Nb10Cr3Si (P63/mmc)

The starting structure is that of Hf10Mo3Si (P63/mmc), with Mo replaced by Cr, and Hf replaced by Nb.

Method
VASP relaxed the atoms and the lattice in PBE, with PBE PAW potentials (Si, Cr_pv, Nb_pv), a 520 eV cutoff, Gaussian smearing of 0.1 eV and 4×4×3 k-points along the computed cell's own vectors. The spins are collinear and spin–orbit coupling is left out, so no moment has an orbital part. An atom's moment is the part within a sphere round it, so the atoms' moments needn't add up to the cell's.

Computing times, on virtual CPUs of a shared Intel Xeon server
Method | k-points | Work | Runs | Total CPU time
PBE (VASP) | 4×4×3 | 1 cell of 28 atoms, relaxed | 6 | 8.6 h
A total includes any relaxation, mostly from another method's geometry, and further runs for band edges, spin states, other properties or references, whose cells and meshes can differ.

A machine-learned potential finds that the relaxed structure, once disturbed, distorts and gains about 5 meV per atom or more. The PBE formation energy is against the pure elements, each relaxed by the same method, and has no fitted corrections. In a test on known compounds, such values lay typically 0.05 eV per atom from measured enthalpies, and over 0.18 in one case of ten.

Structure
The crystal is hexagonal (P63/mmc). Its 28-atom cell in extended XYZ format, in Å:
28
Lattice="8.1958 0 0 -4.0979 7.0977 0 0 0 8.2751" pbc="T T T"
Si 4.098 2.366 6.206
Si 0 4.732 2.069
Cr 0 1.549 6.206
Cr 2.756 6.323 6.206
Cr -2.756 6.323 6.206
Cr 4.098 5.549 2.069
Cr 1.341 0.774 2.069
Cr 6.854 0.774 2.069
Nb 4.098 4.248 7.897
Nb 2.468 1.425 7.897
Nb 5.728 1.425 7.897
Nb 0 2.85 0.378
Nb 1.63 5.673 0.378
Nb -1.63 5.673 0.378
Nb 0 2.85 3.76
Nb 1.63 5.673 3.76
Nb -1.63 5.673 3.76
Nb 4.098 4.248 4.515
Nb 2.468 1.425 4.515
Nb 5.728 1.425 4.515
Nb 0 6.722 6.206
Nb -1.724 3.737 6.206
Nb 1.724 3.737 6.206
Nb 4.098 0.376 2.069
Nb 5.821 3.361 2.069
Nb 2.374 3.361 2.069
Nb 0 0 0
Nb 0 0 4.138

Spin moments in μB, in the same order of atoms:
PBE: 0.00 0.00 0.00 0.00 0.00 0.00 0.00 0.00 0.00 0.00 0.00 0.00 0.00 0.00 0.00 0.00 0.00 0.00 0.00 0.00 0.00 0.00 0.00 0.00 0.00 0.00 0.00 0.00

Results
Net spin moment of the 28-atom cell: PBE gives 0.00 μB
Formation energy: PBE gives 0.077 eV/atom
Volume: PBE gives 17.19 Å³ per atom

In PBE the state given has no atom with a moment of 0.1 μB or more, and no gap or one of under 0.1 eV. Its spins started with sizes of 3 μB on Cr. The crystal was first relaxed from a start with parallel spins, and two other patterns of signs were then tried at that geometry. Both ended with much the same moments as the first. An order that wasn't tried may lie lower. The relaxation kept the symmetry of the atoms and their starting spins. Any distortions of under 0.02 Å were then averaged out.

As the formation energy is positive, the crystal is unstable against its elements in this method.